Relaxed structures from a DFT study of 3C-SiC (F-43m) with Sn on 3.12% of the Si sites (1.5×10²¹ cm⁻³); periodic array of neutral dopants, at the undoped r2SCAN lattice

They can include metastable forms, forms that only their symmetry keeps from distorting, and reference structures, such as a clean host or a free molecule. Many lattices were held, and may come from another functional.

A doped cell (32 C, 31 Si and 1 Sn atoms), relaxed in r2SCAN on the undoped crystal's lattice:
64
Lattice="8.7134 0 0 0 8.7134 0 0 0 8.7134" pbc="T T T"
Si 2.206 2.21 0.008
Si 6.503 6.506 0.008
C 5.445 1.091 1.088
C 3.283 3.286 1.091
C 7.622 3.267 1.088
C 1.087 5.448 1.087
C 5.426 5.43 1.091
C 3.264 7.625 1.087
C 1.201 1.204 1.201
C 7.508 7.512 1.201
Si 2.206 0.012 2.207
Si 0.008 2.209 2.207
Si 4.357 2.183 2.18
Si 2.18 4.361 2.18
Si 6.529 4.355 2.18
Si 4.352 6.533 2.18
Si 8.701 6.506 2.206
Si 6.503 8.704 2.207
C 3.283 1.094 3.283
C 7.622 1.09 3.264
C 1.091 3.286 3.283
C 5.443 3.27 3.266
C 3.266 5.446 3.266
C 7.618 5.43 3.283
C 1.087 7.625 3.264
C 5.426 7.622 3.283
Si 4.354 0.001 4.355
Si 8.711 0.001 4.355
Si 2.18 2.183 4.358
Si 6.529 2.183 4.352
Si 4.354 4.358 4.355
Si 8.711 4.358 4.355
Si 2.18 6.533 4.352
Si 6.529 6.533 4.358
C 1.087 1.091 5.446
C 5.427 1.094 5.427
C 3.266 3.27 5.443
C 7.618 3.286 5.427
C 1.091 5.43 5.426
C 5.443 5.446 5.443
C 3.283 7.622 5.427
C 7.622 7.625 5.446
Si 6.503 0.012 6.503
Si 4.351 2.183 6.53
Si 8.701 2.209 6.503
Si 2.18 4.355 6.53
Si 6.53 4.361 6.53
Si 0.008 6.506 6.503
Si 4.358 6.533 6.53
Si 2.206 8.704 6.503
C 7.508 1.204 7.509
C 1.201 7.512 7.509
C 3.264 1.09 7.623
C 1.087 3.267 7.622
C 5.426 3.286 7.618
C 3.283 5.43 7.618
C 7.622 5.449 7.622
C 5.445 7.625 7.622
Si 4.355 0.001 8.711
Sn 8.711 0.001 8.711
Si 6.503 2.21 8.701
Si 4.354 4.358 8.711
Si 8.711 4.358 8.711
Si 2.206 6.506 8.701
